Relaxed structures: InCuO

In InCuO at 6 GPa, every Cu atom was replaced by Ag or Au. Each began in the structure of InCuO, and the atoms and the lattice relaxed at 6 GPa within its symmetry.

InAgO (Cmme), at 6 GPa, relaxed in PBEsol (VASP):
{"group": "Cmme", "cell": {"a": 6.974, "b": 8.653, "c": 3.236}, "sites": [["Ag", "4e", 0.25, 0.25, 0], ["In", "4d", 0, 0, 0.5], ["O", "4g", 0, 0.25, 0.6351]]}
